Relaxed structures: InGa3TeSe3

In InGa3TeSe3, one Se atom in 12 (site 2 of 3) was replaced by P, Br or Sb. All runs used one cell of 32 atoms, in which the atoms and the lattice relaxed.

InGa3TeSe3 (P3m1), relaxed in PBE+D3(BJ) (VASP):
{"group": "P3m1", "cell": {"a": 3.914, "c": 16.439}, "sites": [["Ga", "1a", 0, 0, 0.673], ["Ga", "1a", 0, 0, 0.822], ["Ga", "1c", "2/3", "1/3", 0.173], ["In", "1c", "2/3", "1/3", 0.3317], ["Se", "1a", 0, 0, 0.4142], ["Se", "1c", "2/3", "1/3", 0.6056], ["Se", "1c", "2/3", "1/3", 0.8901], ["Te", "1a", 0, 0, 0.0904]]}

P substituting for Se (site 2 of 3) in InGa3TeSe3 (P3m1), 1 in 12, spin-polarized, relaxed in PBE+D3(BJ) (VASP):
{"group": "P3m1", "cell": {"a": 7.863, "c": 16.068}, "sites": [["Ga", "1a", 0, 0, 0.6691], ["Ga", "1a", 0, 0, 0.8219], ["Ga", "1b", "1/3", "2/3", 0.172], ["Ga", "3d", 0.3338, 0.1669, 0.1749], ["Ga", "3d", 0.5003, 0.0005, 0.8221], ["Ga", "3d", 0.5003, 0.0006, 0.6691], ["In", "1b", "1/3", "2/3", 0.3346], ["In", "3d", 0.3144, 0.1572, 0.3382], ["P", "1a", 0, 0, 0.4177], ["Se", "1b", "1/3", "2/3", 0.602], ["Se", "1b", "1/3", "2/3", 0.8905], ["Se", "3d", 0.3326, 0.1663, 0.6012], ["Se", "3d", 0.3331, 0.1666, 0.8909], ["Se", "3d", 0.5008, 0.0017, 0.4144], ["Te", "1a", 0, 0, 0.0906], ["Te", "3d", 0.5007, 0.0014, 0.0898]]}

Br substituting for Se (site 2 of 3) in InGa3TeSe3 (P3m1), 1 in 12, relaxed in PBE+D3(BJ) (VASP):
{"group": "P3m1", "cell": {"a": 7.853, "c": 16.352}, "sites": [["Br", "1a", 0, 0, 0.416], ["Ga", "1a", 0, 0, 0.6743], ["Ga", "1a", 0, 0, 0.8244], ["Ga", "1b", "1/3", "2/3", 0.1722], ["Ga", "3d", 0.0001, 0.5001, 0.6737], ["Ga", "3d", 0.3326, 0.1663, 0.168], ["Ga", "3d", 0.5, 0, 0.8239], ["In", "1b", "1/3", "2/3", 0.3326], ["In", "3d", 0.3561, 0.178, 0.3291], ["Se", "1b", "1/3", "2/3", 0.6057], ["Se", "1b", "1/3", "2/3", 0.8922], ["Se", "3d", 0.0024, 0.5012, 0.4186], ["Se", "3d", 0.333, 0.1665, 0.6063], ["Se", "3d", 0.3335, 0.1668, 0.8921], ["Te", "1a", 0, 0, 0.0857], ["Te", "3d", 0.0033, 0.5016, 0.0872]]}

Sb substituting for Se (site 2 of 3) in InGa3TeSe3 (P3m1), 1 in 12, spin-polarized, relaxed in PBE+D3(BJ) (VASP):
{"group": "P3m1", "cell": {"a": 7.832, "c": 16.534}, "sites": [["Ga", "1a", 0, 0, 0.6757], ["Ga", "1a", 0, 0, 0.8239], ["Ga", "1b", "1/3", "2/3", 0.1712], ["Ga", "3d", 0.0005, 0.5002, 0.8236], ["Ga", "3d", 0.0012, 0.5006, 0.6754], ["Ga", "3d", 0.3342, 0.1671, 0.1698], ["In", "1b", "1/3", "2/3", 0.3298], ["In", "3d", 0.3219, 0.161, 0.3274], ["Sb", "1a", 0, 0, 0.4354], ["Se", "1b", "1/3", "2/3", 0.6073], ["Se", "1b", "1/3", "2/3", 0.8911], ["Se", "3d", 0.3337, 0.1668, 0.8909], ["Se", "3d", 0.3341, 0.167, 0.6088], ["Se", "3d", 0.5016, 0.0033, 0.409], ["Te", "1a", 0, 0, 0.0875], ["Te", "3d", 0.0011, 0.5006, 0.0878]]}
